Computed properties of NbAlN2 (I41/amd)

The starting structure is that of TiNbN2 (I4_1/amd), with Ti replaced by Al.

How was it computed?
Our DFT code relaxed the cell in r2SCAN, with our DFT code's soft PAW datasets, plane waves to 500 eV, Gaussian smearing of 0.1 eV. A copy was also relaxed with PBEsol (our DFT code) and the machine-learned potential PET-OMat-S.

Computing times, on virtual CPUs of a shared AMD EPYC server
Method | k-points | One run
r2SCAN (our DFT code) | 12×12×12 | 71 s on 1 CPU
PBEsol (our DFT code) | 12×12×12 | 44 s on 1 CPU
r2SCAN+rVV10 (our DFT code) | 12×12×12 | 1.8 min on 1 CPU
HSE06 (our DFT code) | 10×10×10 | 40 s on 8 CPUs
PET-OMat-S | n/a | under 1 s on 1 CPU
PBEsol+DMFT (w2dynamics) | 12×12×12 | not given
One run is the wall time to compute the 8-atom cell from scratch, at fixed geometry with those k-points, plus any analysis of its bands, orbitals and charges, which differs between methods. DMFT's k-points and times are for primitive cells, which can have fewer atoms, and one run covers its bands and all the iterations of its loop.

The density of states is a broadened average over interpolated bands, and can be 20% or more from the value at the Fermi level itself.

Where are the atoms?
The crystal is tetragonal (I41/amd). Its primitive cell in fractional coordinates:
a, b, c = 5.178, 5.178, 5.178 Å; α, β, γ = 130.89°, 130.89°, 72°
N 0.7699 0.7699 0
N 0.9801 0.4801 0.5
N 0.5199 0.0199 0.5
N 0.2301 0.2301 0
Al 0 0 0
Al 0.75 0.25 0.5
Nb 0.25 0.75 0.5
Nb 0.5 0.5 0

What does the calculation predict?
Property | Method and value
Formation energy (eV/atom) | r2SCAN gives −1.123, PBEsol gives −1.120, PET-OMat-S gives −0.959
Volume per atom (Å³) | r2SCAN gives 9.70, PBEsol gives 9.59, PET-OMat-S gives 9.93
Bulk modulus (GPa) | PBEsol gives 293, PET-OMat-S gives 269
Density of states at E_F (states/eV per atom) | r2SCAN gives 0.21, PBEsol gives 0.22

It has no band gap in r2SCAN, and the states at the Fermi level are mainly Nb d. It has none in HSE06 either. Local-orbital LDA in the program SIESTA disagrees on the formation energy, giving −1.572 eV/atom. Dynamical mean-field theory (PBEsol+DMFT in w2dynamics; U = 3.1 eV and J = 0.48 eV on Nb d; a static U of 6 eV on N p) describes the paramagnet at 600 K. Such results depend on U and J, and some true Mott insulators stay metals. The paramagnet is a Fermi liquid. It has a mass enhancement of 1.1 and no large unscreened d moment.

What is known of its stability?
At 0 K, PBEsol finds an imaginary vibration in a supercell of 512 atoms, which may only come from too few k-points, though PBEsol in the program VASP finds no imaginary vibration at the zone centre.